Relaxed structures: NbP

Biaxial strain was applied to NbP in the (0001) plane. Positive strain is tensile. The atoms and the rest of the lattice relaxed, so that the only stress is the imposed one.

NbP (P-6m2), -1.5% biaxial strain in the (0001) plane, relaxed in PBEsol (GPAW):
{"group": "P-6m2", "cell": {"a": 3.242, "c": 3.358}, "sites": [["Nb", "1e", "2/3", "1/3", 0], ["P", "1b", 0, 0, 0.5]]}

NbP (P-6m2), -0.75% biaxial strain in the (0001) plane, relaxed in PBEsol (GPAW):
{"group": "P-6m2", "cell": {"a": 3.266, "c": 3.339}, "sites": [["Nb", "1e", "2/3", "1/3", 0], ["P", "1b", 0, 0, 0.5]]}

NbP (P-6m2), +0.75% biaxial strain in the (0001) plane, relaxed in PBEsol (GPAW):
{"group": "P-6m2", "cell": {"a": 3.316, "c": 3.302}, "sites": [["Nb", "1e", "2/3", "1/3", 0], ["P", "1b", 0, 0, 0.5]]}

NbP (P-6m2), +1.5% biaxial strain in the (0001) plane, relaxed in PBEsol (GPAW):
{"group": "P-6m2", "cell": {"a": 3.34, "c": 3.283}, "sites": [["Nb", "1e", "2/3", "1/3", 0], ["P", "1b", 0, 0, 0.5]]}

NbP (P-6m2), +1.5% biaxial strain in the (0001) plane, other dimensions held, relaxed in PBEsol (GPAW):
{"group": "P-6m2", "cell": {"a": 3.34, "c": 3.32}, "sites": [["Nb", "1e", "2/3", "1/3", 0], ["P", "1b", 0, 0, 0.5]]}
